Relaxed structures: MoReS2Se2

Biaxial strain was applied to MoReS2Se2 in the (0001) plane. Positive strain is tensile. Indices refer to the conventional cell of the ordered crystal (P-6m2). The atoms and the rest of the lattice relaxed, so that the only stress is the imposed one.

MoReS2Se2 (P-6m2), +1.2% biaxial strain in the (0001) plane, relaxed in PBE+D3(BJ) (GPAW):
{"group": "P-6m2", "cell": {"a": 3.188, "c": 12.392}, "sites": [["Mo", "1e", "2/3", "1/3", 0], ["Re", "1d", "1/3", "2/3", 0.5], ["S", "2h", "1/3", "2/3", 0.1257], ["Se", "2i", "2/3", "1/3", 0.3599]]}

MoReS2Se2 (P-6m2), +2.4% biaxial strain in the (0001) plane, relaxed in PBE+D3(BJ) (GPAW):
{"group": "P-6m2", "cell": {"a": 3.226, "c": 12.268}, "sites": [["Mo", "1e", "2/3", "1/3", 0], ["Re", "1d", "1/3", "2/3", 0.5], ["S", "2h", "1/3", "2/3", 0.1259], ["Se", "2i", "2/3", "1/3", 0.3607]]}

MoReS2Se2 (P-6m2), +3.6% biaxial strain in the (0001) plane, relaxed in PBE+D3(BJ) (GPAW):
{"group": "P-6m2", "cell": {"a": 3.264, "c": 12.147}, "sites": [["Mo", "1e", "2/3", "1/3", 0], ["Re", "1d", "1/3", "2/3", 0.5], ["S", "2h", "1/3", "2/3", 0.126], ["Se", "2i", "2/3", "1/3", 0.3618]]}

MoReS2Se2 (P-6m2), +3.6% biaxial strain in the (0001) plane, other dimensions held, relaxed in PBE+D3(BJ) (GPAW):
{"group": "P-6m2", "cell": {"a": 3.264, "c": 12.52}, "sites": [["Mo", "1e", "2/3", "1/3", 0], ["Re", "1d", "1/3", "2/3", 0.5], ["S", "2h", "1/3", "2/3", 0.1226], ["Se", "2i", "2/3", "1/3", 0.3652]]}
